Relaxed structures from a DFT study of O on Ge's site in Ge (Fd-3m)

They can include metastable forms and reference structures, such as a clean host or a free molecule. Learned potentials proposed many of the starting structures, and made any amorphous part.

A periodic cell (Ge53O, charge -2), relaxed in r2SCAN with forces of up to 0.23 eV/Å left:
54
Lattice="8.5147 -8.5147 0 8.5147 0 8.5147 0 -8.5147 8.5147" pbc="T T T"
O 9.472 -7.56 2.015
Ge 4.979 -3.534 2.099
Ge 7.968 -6.511 2.296
Ge 2.006 -0.546 2.299
Ge 6.354 -7.864 3.549
Ge 3.558 -4.957 3.526
Ge 9.166 -10.676 3.55
Ge 4.957 -6.392 4.947
Ge 2.125 -3.56 4.95
Ge 7.775 -9.255 4.981
Ge 10.682 -6.345 4.994
Ge 7.814 -3.49 5.004
Ge 5.023 -0.698 5.004
Ge 9.252 -13.544 6.371
Ge 6.356 -10.674 6.391
Ge 12.074 -10.657 6.37
Ge 3.485 -7.778 6.365
Ge 9.227 -7.802 6.366
Ge 6.372 -4.958 6.369
Ge 7.821 -12.097 7.759
Ge 4.932 -9.209 7.757
Ge 10.649 -9.227 7.777
Ge 7.802 -6.381 7.778
Ge 13.534 -6.377 7.779
Ge 4.935 -3.581 7.824
Ge 10.645 -3.494 7.783
Ge 1.759 -6.759 7.889
Ge 8.189 -0.318 7.931
Ge 11.904 -13.641 9.05
Ge 15.025 -10.518 9
Ge 9.22 -10.656 9.201
Ge 6.372 -7.81 9.201
Ge 12.083 -7.795 9.195
Ge 9.232 -4.948 9.199
Ge 6.486 -13.55 9.252
Ge 3.478 -10.542 9.252
Ge 13.53 -9.258 10.54
Ge 7.77 -3.498 10.54
Ge 10.651 -12.12 10.562
Ge 7.805 -9.225 10.614
Ge 4.911 -6.379 10.563
Ge 10.649 -6.383 10.609
Ge 14.881 -13.465 11.958
Ge 12.078 -10.663 11.957
Ge 9.228 -7.802 12.038
Ge 12.127 -16.279 12.129
Ge 9.265 -13.418 12.127
Ge 6.39 -10.638 12.065
Ge 13.481 -12.062 13.411
Ge 10.681 -9.252 13.4
Ge 7.78 -6.347 13.4
Ge 15 -16.316 14.92
Ge 12.099 -13.44 14.922
Ge 9.222 -10.541 14.925

A periodic cell (Ge53O, charge -3, net moment 1 μB), relaxed in r2SCAN with forces of up to 0.20 eV/Å left:
54
Lattice="8.5147 -8.5147 0 8.5147 0 8.5147 0 -8.5147 8.5147" pbc="T T T"
O 9.471 -7.562 1.962
Ge 4.982 -3.529 2.072
Ge 7.966 -6.502 2.206
Ge 2.012 -0.552 2.21
Ge 9.205 -10.658 3.545
Ge 6.374 -7.822 3.543
Ge 3.569 -4.946 3.525
Ge 7.781 -9.248 4.963
Ge 4.953 -6.396 4.953
Ge 10.669 -6.359 4.97
Ge 2.12 -3.564 4.956
Ge 7.825 -3.478 5.016
Ge 5.034 -0.687 5.017
Ge 9.256 -13.544 6.38
Ge 6.363 -10.666 6.383
Ge 12.081 -10.664 6.377
Ge 3.482 -7.772 6.375
Ge 9.226 -7.805 6.368
Ge 6.367 -4.95 6.376
Ge 7.808 -12.104 7.761
Ge 4.922 -9.221 7.757
Ge 10.651 -9.231 7.782
Ge 7.799 -6.38 7.781
Ge 13.541 -6.369 7.776
Ge 10.656 -3.489 7.778
Ge 1.746 -6.769 7.907
Ge 4.93 -3.586 7.855
Ge 8.215 -0.299 7.983
Ge 15.033 -10.511 9.01
Ge 11.888 -13.656 9.059
Ge 9.214 -10.662 9.201
Ge 6.364 -7.815 9.199
Ge 12.09 -7.791 9.194
Ge 9.236 -4.942 9.196
Ge 6.48 -13.55 9.279
Ge 3.477 -10.548 9.277
Ge 10.635 -12.131 10.575
Ge 7.799 -9.228 10.619
Ge 13.542 -9.242 10.555
Ge 4.898 -6.395 10.576
Ge 10.655 -6.376 10.611
Ge 7.785 -3.489 10.555
Ge 14.881 -13.469 11.952
Ge 12.076 -10.662 11.951
Ge 9.229 -7.8 12.039
Ge 12.109 -16.324 12.12
Ge 9.22 -13.435 12.119
Ge 6.383 -10.644 12.07
Ge 13.48 -12.064 13.408
Ge 10.681 -9.252 13.408
Ge 7.779 -6.347 13.408
Ge 15.016 -16.323 14.943
Ge 12.088 -13.455 14.906
Ge 9.219 -10.529 14.947

A periodic cell (Ge53O, charge -1, net moment 1 μB), relaxed in r2SCAN with forces of up to 0.16 eV/Å left:
54
Lattice="8.5147 -8.5147 0 8.5147 0 8.5147 0 -8.5147 8.5147" pbc="T T T"
O 8.217 -7.871 0.856
Ge 2.125 -0.45 1.91
Ge 7.612 -6.547 1.998
Ge 4.979 -3.525 2.179
Ge 9.341 -10.508 3.464
Ge 6.321 -7.833 3.616
Ge 3.544 -4.941 3.596
Ge 7.845 -9.225 4.939
Ge 10.642 -6.383 4.935
Ge 4.954 -6.361 5.018
Ge 2.097 -3.538 4.99
Ge 7.861 -3.525 5.006
Ge 4.982 -0.706 4.999
Ge 6.453 -10.648 6.386
Ge 12.06 -10.645 6.405
Ge 9.224 -7.783 6.394
Ge 6.403 -4.933 6.409
Ge 9.322 -13.568 6.522
Ge 3.584 -7.776 6.486
Ge 7.843 -12.09 7.804
Ge 5.037 -9.243 7.804
Ge 10.633 -9.219 7.81
Ge 7.818 -6.359 7.826
Ge 13.394 -6.336 7.792
Ge 4.963 -3.544 7.828
Ge 10.655 -3.469 7.855
Ge 7.657 -0.525 8.035
Ge 2.096 -6.609 8.072
Ge 6.332 -13.453 9.199
Ge 12.073 -13.506 9.237
Ge 14.84 -10.654 9.306
Ge 3.587 -10.581 9.279
Ge 9.227 -10.646 9.253
Ge 6.407 -7.786 9.262
Ge 12.035 -7.794 9.258
Ge 9.228 -4.921 9.258
Ge 10.639 -12.091 10.65
Ge 7.828 -9.207 10.675
Ge 13.407 -9.241 10.704
Ge 10.633 -6.36 10.676
Ge 5.01 -6.345 10.69
Ge 7.84 -3.482 10.694
Ge 9.171 -13.575 11.975
Ge 12.084 -16.327 12.063
Ge 14.951 -13.447 12.11
Ge 11.999 -10.661 12.129
Ge 6.42 -10.634 12.115
Ge 9.236 -7.788 12.13
Ge 13.488 -12.049 13.504
Ge 7.838 -6.348 13.549
Ge 10.662 -9.182 13.566
Ge 14.859 -16.254 14.938
Ge 11.992 -13.431 14.898
Ge 9.205 -10.495 15.059

A periodic cell (Ge53O, charge -2), relaxed in r2SCAN with forces of up to 0.28 eV/Å left:
54
Lattice="8.5147 -8.5147 0 8.5147 0 8.5147 0 -8.5147 8.5147" pbc="T T T"
O 9.301 -7.718 1.93
Ge 4.959 -3.539 2.095
Ge 7.946 -6.52 2.305
Ge 1.987 -0.558 2.316
Ge 3.544 -4.96 3.532
Ge 9.16 -10.685 3.577
Ge 6.334 -7.857 3.573
Ge 7.76 -9.257 4.993
Ge 4.931 -6.391 4.963
Ge 10.671 -6.341 4.994
Ge 2.114 -3.572 4.967
Ge 7.8 -3.501 4.981
Ge 4.999 -0.698 4.979
Ge 9.231 -13.554 6.377
Ge 6.338 -10.676 6.4
Ge 12.066 -10.65 6.367
Ge 3.46 -7.786 6.371
Ge 9.218 -7.8 6.367
Ge 6.361 -4.95 6.364
Ge 7.803 -12.103 7.765
Ge 4.91 -9.212 7.764
Ge 10.642 -9.224 7.778
Ge 7.791 -6.374 7.772
Ge 13.522 -6.379 7.768
Ge 4.947 -3.553 7.822
Ge 10.629 -3.487 7.773
Ge 1.734 -6.77 7.892
Ge 8.183 -0.308 7.904
Ge 11.9 -13.628 9.027
Ge 15.034 -10.493 9.009
Ge 9.208 -10.654 9.194
Ge 6.36 -7.807 9.191
Ge 12.073 -7.788 9.193
Ge 9.223 -4.942 9.192
Ge 6.469 -13.56 9.258
Ge 3.452 -10.543 9.261
Ge 10.651 -12.111 10.548
Ge 13.526 -9.241 10.542
Ge 4.904 -6.364 10.548
Ge 7.773 -3.486 10.542
Ge 7.795 -9.219 10.606
Ge 10.636 -6.376 10.605
Ge 12.072 -10.655 11.948
Ge 14.872 -13.454 11.951
Ge 6.378 -10.637 12.05
Ge 9.217 -7.798 12.033
Ge 12.111 -16.261 12.108
Ge 9.265 -13.421 12.105
Ge 13.47 -12.056 13.405
Ge 10.668 -9.252 13.391
Ge 7.764 -6.344 13.391
Ge 14.978 -16.322 14.898
Ge 12.089 -13.432 14.918
Ge 9.204 -10.547 14.903

A periodic cell (Ge53O, charge -2), relaxed in r2SCAN with forces of up to 0.19 eV/Å left:
54
Lattice="8.5147 -8.5147 0 8.5147 0 8.5147 0 -8.5147 8.5147" pbc="T T T"
O 9.034 -7.991 1.935
Ge 4.958 -3.553 2.071
Ge 7.944 -6.552 2.288
Ge 1.954 -0.568 2.302
Ge 3.553 -4.958 3.538
Ge 9.179 -10.698 3.599
Ge 6.334 -7.839 3.593
Ge 7.761 -9.262 4.995
Ge 4.923 -6.394 4.982
Ge 10.672 -6.349 4.991
Ge 2.116 -3.591 4.985
Ge 7.8 -3.532 4.952
Ge 4.978 -0.707 4.951
Ge 9.248 -13.569 6.397
Ge 6.345 -10.674 6.417
Ge 12.074 -10.657 6.374
Ge 3.452 -7.773 6.389
Ge 9.219 -7.806 6.375
Ge 6.368 -4.953 6.375
Ge 7.809 -12.115 7.773
Ge 4.9 -9.214 7.772
Ge 10.649 -9.229 7.787
Ge 7.795 -6.379 7.789
Ge 13.526 -6.399 7.757
Ge 4.981 -3.53 7.828
Ge 10.626 -3.497 7.761
Ge 1.784 -6.727 7.906
Ge 8.154 -0.352 7.885
Ge 11.938 -13.597 9.014
Ge 15.046 -10.492 9.024
Ge 9.214 -10.663 9.202
Ge 6.355 -7.811 9.201
Ge 12.084 -7.795 9.204
Ge 9.23 -4.943 9.204
Ge 6.473 -13.584 9.25
Ge 3.438 -10.551 9.256
Ge 10.679 -12.112 10.548
Ge 4.908 -6.345 10.549
Ge 7.796 -9.226 10.614
Ge 13.542 -9.246 10.557
Ge 10.644 -6.382 10.62
Ge 7.777 -3.483 10.553
Ge 14.889 -13.462 11.967
Ge 6.369 -10.655 12.036
Ge 12.078 -10.649 11.969
Ge 9.218 -7.805 12.049
Ge 12.088 -16.264 12.077
Ge 9.273 -13.452 12.072
Ge 13.48 -12.059 13.419
Ge 10.665 -9.26 13.419
Ge 7.765 -6.357 13.42
Ge 14.962 -16.363 14.888
Ge 12.091 -13.445 14.922
Ge 9.179 -10.58 14.891

A periodic cell (Ge53O, charge -3, net moment 1 μB), relaxed in r2SCAN with forces of up to 0.28 eV/Å left:
54
Lattice="8.5147 -8.5147 0 8.5147 0 8.5147 0 -8.5147 8.5147" pbc="T T T"
O 9.353 -7.426 1.977
Ge 4.998 -3.562 2.093
Ge 1.898 -0.456 2.085
Ge 7.874 -6.399 2.329
Ge 9.204 -10.604 3.508
Ge 3.547 -4.945 3.544
Ge 6.323 -7.815 3.586
Ge 2.098 -3.527 4.944
Ge 7.771 -9.24 4.966
Ge 4.915 -6.388 4.997
Ge 10.651 -6.353 4.974
Ge 4.974 -0.676 4.988
Ge 7.799 -3.438 5.072
Ge 9.257 -13.532 6.377
Ge 6.356 -10.655 6.395
Ge 12.065 -10.656 6.385
Ge 3.464 -7.768 6.415
Ge 9.205 -7.791 6.381
Ge 6.338 -4.934 6.408
Ge 7.809 -12.096 7.763
Ge 4.901 -9.236 7.779
Ge 10.636 -9.221 7.791
Ge 7.779 -6.37 7.804
Ge 13.526 -6.389 7.777
Ge 10.655 -3.488 7.798
Ge 1.733 -6.754 7.924
Ge 4.904 -3.568 7.879
Ge 8.179 -0.302 7.998
Ge 15.007 -10.507 9.03
Ge 11.869 -13.638 9.073
Ge 9.204 -10.654 9.218
Ge 6.334 -7.806 9.213
Ge 12.076 -7.793 9.215
Ge 9.216 -4.926 9.216
Ge 6.471 -13.553 9.261
Ge 3.48 -10.572 9.318
Ge 10.628 -12.115 10.599
Ge 7.784 -9.214 10.629
Ge 13.524 -9.245 10.579
Ge 4.872 -6.372 10.591
Ge 10.635 -6.373 10.624
Ge 7.757 -3.472 10.574
Ge 14.868 -13.462 11.967
Ge 12.055 -10.647 11.991
Ge 12.033 -16.327 12.07
Ge 6.368 -10.634 12.083
Ge 9.212 -7.793 12.064
Ge 9.207 -13.369 12.183
Ge 13.467 -12.061 13.431
Ge 10.66 -9.24 13.447
Ge 7.757 -6.338 13.431
Ge 14.986 -16.343 14.93
Ge 12.071 -13.46 14.922
Ge 9.206 -10.515 14.992

A periodic cell (Ge53O, charge -3, net moment 1 μB), relaxed in r2SCAN with forces of up to 0.22 eV/Å left:
54
Lattice="8.5147 -8.5147 0 8.5147 0 8.5147 0 -8.5147 8.5147" pbc="T T T"
Ge 1.887 -0.399 1.933
O 8.786 -7.936 2.079
Ge 5.009 -3.607 2.082
Ge 7.8 -6.43 2.34
Ge 9.292 -10.565 3.477
Ge 3.548 -4.957 3.559
Ge 6.266 -7.788 3.667
Ge 7.801 -9.236 4.929
Ge 10.675 -6.364 4.932
Ge 4.947 -0.685 4.909
Ge 2.101 -3.545 4.952
Ge 7.814 -3.504 4.985
Ge 4.853 -6.392 5.072
Ge 9.286 -13.58 6.412
Ge 6.402 -10.655 6.372
Ge 12.084 -10.649 6.359
Ge 9.222 -7.788 6.353
Ge 6.363 -4.933 6.395
Ge 3.431 -7.813 6.473
Ge 7.835 -12.113 7.75
Ge 13.529 -6.412 7.731
Ge 4.94 -9.26 7.776
Ge 10.65 -9.22 7.766
Ge 7.804 -6.372 7.789
Ge 10.683 -3.514 7.754
Ge 4.991 -3.493 7.853
Ge 8.169 -0.352 7.907
Ge 1.76 -6.792 8.02
Ge 11.961 -13.588 9.026
Ge 15.062 -10.469 9.06
Ge 6.471 -13.578 9.215
Ge 9.227 -10.66 9.197
Ge 6.36 -7.805 9.201
Ge 12.084 -7.791 9.198
Ge 9.243 -4.926 9.194
Ge 3.516 -10.619 9.279
Ge 10.687 -12.103 10.558
Ge 7.805 -9.224 10.611
Ge 13.548 -9.208 10.583
Ge 10.647 -6.375 10.615
Ge 4.927 -6.334 10.568
Ge 7.827 -3.447 10.572
Ge 14.927 -13.446 11.949
Ge 12.026 -16.308 11.973
Ge 6.376 -10.653 12.042
Ge 12.089 -10.638 11.975
Ge 9.253 -13.411 12.086
Ge 9.228 -7.803 12.052
Ge 13.51 -12.055 13.406
Ge 10.672 -9.254 13.436
Ge 7.787 -6.342 13.425
Ge 14.968 -16.368 14.862
Ge 12.101 -13.469 14.87
Ge 9.206 -10.583 14.922

A periodic cell (Ge127O, charge -2), relaxed in r2SCAN with forces of up to 0.12 eV/Å left:
128
Lattice="11.353 -11.353 0 11.353 0 11.353 0 -11.353 11.353" pbc="T T T"
O 12.285 -10.422 2.006
Ge 7.875 -6.448 2.088
Ge 4.905 -3.478 2.088
Ge 10.805 -9.369 2.292
Ge 1.985 -0.549 2.293
Ge 6.403 -7.801 3.529
Ge 3.552 -4.951 3.527
Ge 12.003 -13.509 3.568
Ge 9.197 -10.702 3.568
Ge 4.977 -6.376 4.94
Ge 7.799 -3.554 4.945
Ge 10.617 -12.089 5.003
Ge 7.806 -9.226 4.954
Ge 13.508 -9.198 4.995
Ge 10.642 -6.356 4.987
Ge 2.128 -3.548 4.954
Ge 4.998 -0.711 4.988
Ge 12.065 -16.321 6.38
Ge 9.204 -13.502 6.414
Ge 14.903 -13.486 6.385
Ge 6.385 -10.641 6.379
Ge 12.065 -10.641 6.383
Ge 3.558 -7.795 6.367
Ge 9.221 -7.803 6.385
Ge 6.386 -4.967 6.383
Ge 10.641 -14.917 7.808
Ge 7.788 -12.065 7.808
Ge 13.484 -12.062 7.8
Ge 4.956 -9.23 7.79
Ge 10.645 -9.222 7.801
Ge 16.34 -9.218 7.813
Ge 2.123 -6.398 7.791
Ge 7.799 -6.388 7.808
Ge 13.488 -6.366 7.813
Ge 4.966 -3.554 7.808
Ge 10.65 -3.514 7.818
Ge 7.839 -0.703 7.816
Ge 12.128 -19.224 9.22
Ge 9.229 -16.345 9.235
Ge 14.903 -16.345 9.221
Ge 6.362 -13.477 9.234
Ge 12.064 -13.487 9.223
Ge 17.756 -13.487 9.218
Ge 3.483 -10.578 9.217
Ge 9.218 -10.642 9.223
Ge 14.91 -10.644 9.226
Ge 6.361 -7.803 9.221
Ge 12.063 -7.797 9.226
Ge 9.219 -4.951 9.218
Ge 10.684 -17.787 10.601
Ge 7.8 -14.906 10.632
Ge 13.483 -14.916 10.633
Ge 10.642 -12.064 10.636
Ge 16.335 -12.065 10.635
Ge 4.919 -12.023 10.6
Ge 19.213 -9.257 10.61
Ge 7.79 -9.223 10.633
Ge 13.486 -9.221 10.636
Ge 10.641 -6.372 10.635
Ge 16.33 -6.376 10.637
Ge 13.448 -3.494 10.611
Ge 1.805 -9.552 10.749
Ge 4.91 -6.442 10.67
Ge 7.827 -3.527 10.658
Ge 10.965 -0.384 10.808
Ge 14.754 -19.305 11.935
Ge 20.69 -13.369 11.915
Ge 17.726 -16.332 12.025
Ge 9.363 -19.287 12.054
Ge 6.389 -16.317 12.07
Ge 12.062 -16.346 12.053
Ge 9.22 -13.487 12.059
Ge 14.907 -13.49 12.05
Ge 3.42 -13.343 12.054
Ge 6.36 -10.644 12.053
Ge 12.063 -10.643 12.06
Ge 17.765 -10.641 12.052
Ge 9.215 -7.799 12.05
Ge 14.908 -7.799 12.059
Ge 12.064 -4.942 12.052
Ge 13.501 -17.786 13.434
Ge 19.191 -12.104 13.423
Ge 4.92 -9.205 13.435
Ge 10.602 -3.515 13.423
Ge 10.649 -14.911 13.465
Ge 16.326 -14.916 13.466
Ge 7.795 -12.057 13.464
Ge 13.488 -12.069 13.466
Ge 10.637 -9.218 13.466
Ge 16.331 -9.228 13.465
Ge 7.79 -6.38 13.466
Ge 13.478 -6.375 13.465
Ge 17.718 -19.167 14.871
Ge 9.223 -16.33 14.888
Ge 14.893 -16.342 14.87
Ge 20.577 -16.308 14.871
Ge 6.376 -13.483 14.889
Ge 12.062 -13.485 14.892
Ge 17.751 -13.482 14.871
Ge 9.221 -10.645 14.892
Ge 14.905 -10.642 14.891
Ge 12.064 -7.802 14.891
Ge 14.948 -21.968 14.958
Ge 12.093 -19.112 14.956
Ge 16.32 -17.74 16.304
Ge 13.488 -14.913 16.297
Ge 19.155 -14.903 16.303
Ge 10.644 -12.062 16.309
Ge 16.333 -12.066 16.296
Ge 7.794 -9.219 16.297
Ge 13.482 -9.224 16.308
Ge 10.64 -6.372 16.296
Ge 20.577 -19.156 17.714
Ge 17.738 -16.321 17.733
Ge 9.219 -13.488 17.728
Ge 14.903 -13.483 17.714
Ge 12.063 -10.643 17.738
Ge 17.765 -21.995 17.758
Ge 14.917 -19.142 17.768
Ge 12.064 -16.294 17.759
Ge 19.162 -17.742 19.142
Ge 16.317 -14.898 19.142
Ge 13.495 -12.075 19.141
Ge 10.632 -9.21 19.141
Ge 20.665 -22.055 20.602
Ge 17.766 -19.161 20.593
Ge 14.897 -16.293 20.593
Ge 12.004 -13.393 20.605

A periodic cell (Ge127O), relaxed in r2SCAN with forces of up to 0.13 eV/Å left:
128
Lattice="11.353 -11.353 0 11.353 0 11.353 0 -11.353 11.353" pbc="T T T"
Ge 7.841 -6.423 2.131
Ge 4.927 -3.51 2.129
Ge 1.97 -0.552 2.147
Ge 10.797 -9.38 2.153
Ge 12.066 -13.464 3.566
Ge 9.243 -10.648 3.567
Ge 6.394 -7.809 3.551
Ge 3.544 -4.958 3.55
Ge 10.633 -12.077 5.002
Ge 7.813 -9.215 4.981
Ge 13.495 -9.216 5.003
Ge 4.967 -6.384 4.968
Ge 10.633 -6.395 4.982
Ge 2.136 -3.544 4.983
Ge 7.802 -3.55 4.968
Ge 4.961 -0.719 4.984
Ge 12.057 -16.32 6.388
Ge 9.215 -13.489 6.412
Ge 14.906 -13.49 6.408
Ge 6.387 -10.651 6.386
Ge 12.063 -10.645 6.401
Ge 3.545 -7.807 6.382
Ge 9.218 -7.801 6.411
Ge 6.385 -4.967 6.388
Ge 10.641 -14.911 7.822
Ge 7.796 -12.064 7.824
Ge 13.483 -12.065 7.82
Ge 4.963 -9.223 7.804
Ge 10.644 -9.226 7.82
Ge 16.329 -9.224 7.823
Ge 2.13 -6.391 7.806
Ge 7.793 -6.377 7.828
Ge 13.483 -6.379 7.824
Ge 4.976 -3.56 7.828
Ge 10.64 -3.547 7.804
Ge 7.808 -0.712 7.806
Ge 12.013 -19.157 9.18
Ge 9.22 -16.333 9.235
Ge 14.899 -16.337 9.235
Ge 6.371 -13.485 9.237
Ge 12.063 -13.487 9.234
Ge 17.754 -13.482 9.235
Ge 3.545 -10.691 9.18
Ge 9.219 -10.643 9.235
Ge 14.905 -10.645 9.235
Ge 6.37 -7.808 9.235
Ge 12.06 -7.802 9.235
Ge 9.225 -4.953 9.235
Ge 1.937 -9.411 10.523
Ge 10.827 -0.522 10.521
Ge 7.797 -14.909 10.646
Ge 13.482 -14.91 10.65
Ge 10.641 -12.067 10.649
Ge 16.328 -12.065 10.65
Ge 13.485 -9.222 10.649
Ge 16.327 -6.38 10.645
Ge 10.635 -17.761 10.656
Ge 4.944 -12.067 10.656
Ge 7.797 -9.225 10.651
Ge 19.18 -9.219 10.656
Ge 4.902 -6.452 10.67
Ge 10.643 -6.379 10.652
Ge 7.869 -3.485 10.67
Ge 13.485 -3.526 10.657
O 0.693 -10.631 11.216
Ge 9.324 -19.259 12.104
Ge 14.756 -19.302 12.052
Ge 6.385 -16.32 12.076
Ge 12.061 -16.334 12.063
Ge 17.739 -16.322 12.052
Ge 9.217 -13.489 12.061
Ge 14.902 -13.485 12.062
Ge 3.447 -13.381 12.101
Ge 20.719 -13.341 12.051
Ge 6.373 -10.645 12.064
Ge 12.062 -10.644 12.062
Ge 17.751 -10.643 12.063
Ge 9.221 -7.803 12.064
Ge 14.907 -7.799 12.062
Ge 12.063 -4.955 12.064
Ge 13.466 -17.769 13.484
Ge 10.64 -14.91 13.479
Ge 16.324 -14.906 13.478
Ge 7.797 -12.068 13.48
Ge 13.483 -12.065 13.481
Ge 19.187 -12.049 13.483
Ge 4.935 -9.244 13.483
Ge 10.643 -9.224 13.482
Ge 16.327 -9.223 13.479
Ge 7.801 -6.383 13.48
Ge 13.485 -6.38 13.479
Ge 10.661 -3.518 13.483
Ge 14.881 -22.003 14.92
Ge 12.064 -19.18 14.921
Ge 17.714 -19.158 14.88
Ge 9.226 -16.33 14.904
Ge 14.903 -16.342 14.882
Ge 20.575 -16.297 14.881
Ge 6.375 -13.48 14.903
Ge 12.06 -13.488 14.893
Ge 17.76 -13.485 14.881
Ge 9.218 -10.645 14.893
Ge 14.905 -10.643 14.894
Ge 12.063 -7.799 14.894
Ge 16.316 -17.744 16.324
Ge 13.483 -14.921 16.297
Ge 19.162 -14.898 16.324
Ge 10.641 -12.065 16.309
Ge 16.339 -12.066 16.297
Ge 7.785 -9.224 16.296
Ge 13.483 -9.224 16.311
Ge 10.642 -6.367 16.297
Ge 17.738 -21.992 17.74
Ge 20.55 -19.132 17.685
Ge 12.07 -16.323 17.739
Ge 17.738 -16.32 17.734
Ge 9.225 -13.48 17.735
Ge 14.927 -13.509 17.687
Ge 12.061 -10.644 17.722
Ge 14.908 -19.151 17.765
Ge 13.512 -12.094 19.086
Ge 10.613 -9.194 19.086
Ge 19.156 -17.739 19.154
Ge 16.321 -14.903 19.155
Ge 20.576 -21.95 20.531
Ge 12.108 -13.482 20.531
Ge 17.752 -19.156 20.589
Ge 14.902 -16.305 20.59

A periodic cell (Ge127O, charge -2), relaxed in r2SCAN:
128
Lattice="11.353 -11.353 0 11.353 0 11.353 0 -11.353 11.353" pbc="T T T"
O 12.294 -10.425 1.978
Ge 7.883 -6.455 2.084
Ge 4.901 -3.472 2.084
Ge 10.815 -9.379 2.278
Ge 1.986 -0.549 2.287
Ge 6.408 -7.804 3.52
Ge 3.548 -4.945 3.519
Ge 11.996 -13.499 3.559
Ge 9.211 -10.71 3.555
Ge 7.817 -9.234 4.944
Ge 4.98 -6.373 4.931
Ge 7.796 -3.558 4.938
Ge 2.12 -3.539 4.946
Ge 10.617 -12.091 5.014
Ge 13.507 -9.201 5
Ge 10.65 -6.364 4.982
Ge 4.993 -0.704 4.985
Ge 12.067 -16.316 6.371
Ge 9.202 -13.504 6.419
Ge 14.9 -13.481 6.373
Ge 6.39 -10.639 6.369
Ge 12.064 -10.641 6.383
Ge 3.565 -7.788 6.357
Ge 9.224 -7.805 6.372
Ge 6.386 -4.966 6.375
Ge 10.643 -14.92 7.816
Ge 7.787 -12.064 7.815
Ge 13.485 -12.063 7.804
Ge 4.969 -9.225 7.781
Ge 10.644 -9.222 7.804
Ge 16.342 -9.219 7.819
Ge 2.129 -6.386 7.781
Ge 7.807 -6.389 7.8
Ge 13.487 -6.366 7.817
Ge 4.964 -3.547 7.802
Ge 10.651 -3.515 7.814
Ge 7.839 -0.704 7.814
Ge 12.157 -19.22 9.207
Ge 9.233 -16.349 9.239
Ge 14.905 -16.336 9.211
Ge 6.356 -13.471 9.239
Ge 12.066 -13.488 9.22
Ge 17.752 -13.487 9.208
Ge 9.217 -10.639 9.22
Ge 14.911 -10.645 9.222
Ge 3.481 -10.547 9.205
Ge 6.371 -7.8 9.211
Ge 12.06 -7.794 9.222
Ge 9.218 -4.954 9.208
Ge 10.7 -17.795 10.597
Ge 7.803 -14.903 10.633
Ge 13.485 -14.916 10.639
Ge 10.643 -12.064 10.637
Ge 16.336 -12.067 10.64
Ge 4.911 -12.005 10.596
Ge 19.217 -9.272 10.608
Ge 7.791 -9.222 10.639
Ge 13.485 -9.221 10.638
Ge 10.639 -6.371 10.641
Ge 16.326 -6.378 10.639
Ge 13.434 -3.487 10.608
Ge 4.921 -6.435 10.66
Ge 7.804 -3.551 10.651
Ge 1.85 -9.5 10.763
Ge 10.897 -0.452 10.866
Ge 20.635 -13.419 11.937
Ge 9.376 -19.301 12.037
Ge 14.78 -19.276 11.95
Ge 17.717 -16.341 12.029
Ge 3.408 -13.33 12.036
Ge 6.391 -16.316 12.069
Ge 12.066 -16.348 12.051
Ge 9.221 -13.484 12.056
Ge 14.91 -13.492 12.05
Ge 6.356 -10.639 12.051
Ge 12.063 -10.642 12.056
Ge 17.766 -10.645 12.052
Ge 9.213 -7.796 12.051
Ge 14.905 -7.799 12.056
Ge 12.058 -4.937 12.051
Ge 13.51 -17.778 13.448
Ge 19.178 -12.116 13.441
Ge 4.927 -9.196 13.448
Ge 10.59 -3.526 13.44
Ge 10.65 -14.913 13.465
Ge 16.327 -14.918 13.475
Ge 7.793 -12.056 13.464
Ge 13.49 -12.069 13.47
Ge 10.639 -9.218 13.47
Ge 16.333 -9.229 13.466
Ge 7.789 -6.38 13.476
Ge 13.476 -6.372 13.465
Ge 17.725 -19.166 14.879
Ge 12.094 -19.119 14.946
Ge 9.228 -16.334 14.882
Ge 14.893 -16.333 14.879
Ge 20.576 -16.317 14.883
Ge 6.372 -13.477 14.882
Ge 12.06 -13.484 14.886
Ge 17.74 -13.484 14.883
Ge 9.22 -10.645 14.886
Ge 14.905 -10.64 14.886
Ge 12.066 -7.8 14.886
Ge 14.944 -21.965 14.951
Ge 16.321 -17.74 16.313
Ge 13.487 -14.905 16.308
Ge 19.154 -14.907 16.314
Ge 10.641 -12.065 16.31
Ge 16.324 -12.066 16.309
Ge 7.802 -9.22 16.308
Ge 13.488 -9.219 16.309
Ge 10.641 -6.383 16.309
Ge 20.587 -19.169 17.73
Ge 17.736 -16.322 17.737
Ge 9.213 -13.492 17.717
Ge 14.889 -13.471 17.729
Ge 12.064 -10.641 17.723
Ge 17.764 -21.997 17.753
Ge 14.916 -19.143 17.767
Ge 12.062 -16.295 17.751
Ge 19.166 -17.746 19.15
Ge 16.314 -14.894 19.15
Ge 13.483 -12.059 19.159
Ge 10.648 -9.224 19.16
Ge 20.674 -22.079 20.602
Ge 17.77 -19.163 20.595
Ge 14.893 -16.287 20.594
Ge 11.979 -13.379 20.602
